Relaxed structures: Au2AgPd7Sn2

In Au2AgPd7Sn2, every Ag atom was replaced by Cu or In. Each began in the structure of Au2AgPd7Sn2, and the atoms and the lattice relaxed within its symmetry.

Au2AgPd7Sn2 (Cm), relaxed in r2SCAN:
{"group": "Cm", "cell": {"a": 6.102, "b": 9.118, "c": 7.255, "beta": 102.09}, "sites": [["Ag", "2a", 0.3632, 0, 0.4465], ["Au", "4b", 0.4186, 0.2527, 0.6747], ["Pd", "2a", 0.189, 0, 0.7737], ["Pd", "2a", 0.197, 0.5, 0.7768], ["Pd", "2a", 0.3546, 0.5, 0.4229], ["Pd", "4b", 0.0862, 0.2495, 0.3431], ["Pd", "4b", 0.2524, 0.246, 0.0079], ["Sn", "2a", 0.022, 0, 0.1033], ["Sn", "2a", 0.0287, 0.5, 0.1004]]}

Au2CuPd7Sn2 (Cm), relaxed in PBEsol:
{"group": "Cm", "cell": {"a": 7.962, "b": 7.861, "c": 6.277, "beta": 108.52}, "sites": [["Au", "4b", 0.428, 0.2498, 0.7104], ["Cu", "2a", 0.3521, 0, 0.4032], ["Pd", "2a", 0.1803, 0, 0.7111], ["Pd", "2a", 0.1828, 0.5, 0.7327], ["Pd", "2a", 0.3442, 0.5, 0.3801], ["Pd", "4b", 0.0961, 0.2528, 0.3873], ["Pd", "4b", 0.2647, 0.2315, 0.0617], ["Sn", "2a", 0.0093, 0, 0.0671], ["Sn", "2a", 0.0225, 0.5, 0.0622]]}

Au2InPd7Sn2 (Cm), relaxed in PBEsol:
{"group": "Cm", "cell": {"a": 5.945, "b": 9.079, "c": 7.408, "beta": 101.53}, "sites": [["Au", "4b", 0.4197, 0.2541, 0.676], ["In", "2a", 0.3701, 0, 0.4633], ["Pd", "2a", 0.1874, 0, 0.7726], ["Pd", "2a", 0.2011, 0.5, 0.7768], ["Pd", "2a", 0.3436, 0.5, 0.4221], ["Pd", "4b", 0.0867, 0.2452, 0.3406], ["Pd", "4b", 0.2532, 0.246, 0.0079], ["Sn", "2a", 0.0203, 0, 0.1009], ["Sn", "2a", 0.0272, 0.5, 0.0905]]}

Au2InPd7Sn2 (Cm), held on the lattice of Au2AgPd7Sn2, relaxed in r2SCAN:
{"group": "Cm", "cell": {"a": 6.102, "b": 9.118, "c": 7.256, "beta": 102.09}, "sites": [["Au", "4b", 0.4215, 0.2525, 0.6805], ["In", "2a", 0.3771, 0, 0.4586], ["Pd", "2a", 0.1821, 0, 0.7645], ["Pd", "2a", 0.205, 0.5, 0.7745], ["Pd", "2a", 0.3274, 0.5, 0.4138], ["Pd", "4b", 0.0894, 0.2375, 0.3475], ["Pd", "4b", 0.2557, 0.2447, 0.0135], ["Sn", "2a", 0.0195, 0, 0.0992], ["Sn", "2a", 0.0245, 0.5, 0.0816]]}

Au2InPd7Sn2 (Cm), held on the lattice of Au2AgPd7Sn2, relaxed in PBEsol:
{"group": "Cm", "cell": {"a": 6.016, "b": 9.066, "c": 7.206, "beta": 102.01}, "sites": [["Au", "4b", 0.4208, 0.2527, 0.68], ["In", "2a", 0.373, 0, 0.4583], ["Pd", "2a", 0.1827, 0, 0.7666], ["Pd", "2a", 0.2033, 0.5, 0.7731], ["Pd", "2a", 0.3378, 0.5, 0.418], ["Pd", "4b", 0.0881, 0.2425, 0.346], ["Pd", "4b", 0.2544, 0.2455, 0.0118], ["Sn", "2a", 0.0196, 0, 0.0991], ["Sn", "2a", 0.0256, 0.5, 0.0847]]}
